Relaxed structures: K4CrPtF12

Biaxial strain was applied to K4CrPtF12 in the (0001) plane. Positive strain is tensile. Indices refer to the conventional cell of the ordered crystal (R-3m). On the cubic axes of the simpler crystal in which Cr and Pt aren't told apart, (0001) is of the type {111}. The atoms and the rest of the lattice relaxed, so that the only stress is the imposed one.

K4CrPtF12 (R-3m), spin-polarized, relaxed in PBE:
{"group": "R-3m", "cell": {"a": 5.987, "c": 29.368}, "sites": [["Cr", "3a", 0, 0, 0], ["F", "18h", 0.0251, 0.5125, 0.1279], ["F", "18h", 0.0427, 0.5214, 0.6305], ["K", "6c", 0, 0, 0.1239], ["K", "6c", 0, 0, 0.3741], ["Pt", "3b", 0, 0, 0.5]]}

K4CrPtF12 (R-3m), +0.5% biaxial strain in the (0001) plane, spin-polarized, relaxed in PBE:
{"group": "R-3m", "cell": {"a": 6.017, "c": 29.235}, "sites": [["Cr", "3a", 0, 0, 0], ["F", "18h", 0.0262, 0.5131, 0.1278], ["F", "18h", 0.044, 0.522, 0.6304], ["K", "6c", 0, 0, 0.1242], ["K", "6c", 0, 0, 0.3737], ["Pt", "3b", 0, 0, 0.5]]}

K4CrPtF12 (R-3m), +1% biaxial strain in the (0001) plane, spin-polarized, relaxed in PBE:
{"group": "R-3m", "cell": {"a": 6.047, "c": 29.101}, "sites": [["Cr", "3a", 0, 0, 0], ["F", "18h", 0.0273, 0.5137, 0.1277], ["F", "18h", 0.0452, 0.5226, 0.6303], ["K", "6c", 0, 0, 0.1246], ["K", "6c", 0, 0, 0.3734], ["Pt", "3b", 0, 0, 0.5]]}

K4CrPtF12 (R-3m), +1.5% biaxial strain in the (0001) plane, spin-polarized, relaxed in PBE:
{"group": "R-3m", "cell": {"a": 6.077, "c": 28.972}, "sites": [["Cr", "3a", 0, 0, 0], ["F", "18h", 0.0284, 0.5142, 0.1276], ["F", "18h", 0.0464, 0.5232, 0.6301], ["K", "6c", 0, 0, 0.1249], ["K", "6c", 0, 0, 0.3731], ["Pt", "3b", 0, 0, 0.5]]}

K4CrPtF12 (R-3m), +1.5% biaxial strain in the (0001) plane, other dimensions held, spin-polarized, relaxed in PBE:
{"group": "R-3m", "cell": {"a": 6.077, "c": 29.367}, "sites": [["Cr", "3a", 0, 0, 0], ["F", "18h", 0.0289, 0.5145, 0.128], ["F", "18h", 0.0466, 0.5233, 0.6305], ["K", "6c", 0, 0, 0.1243], ["K", "6c", 0, 0, 0.3736], ["Pt", "3b", 0, 0, 0.5]]}
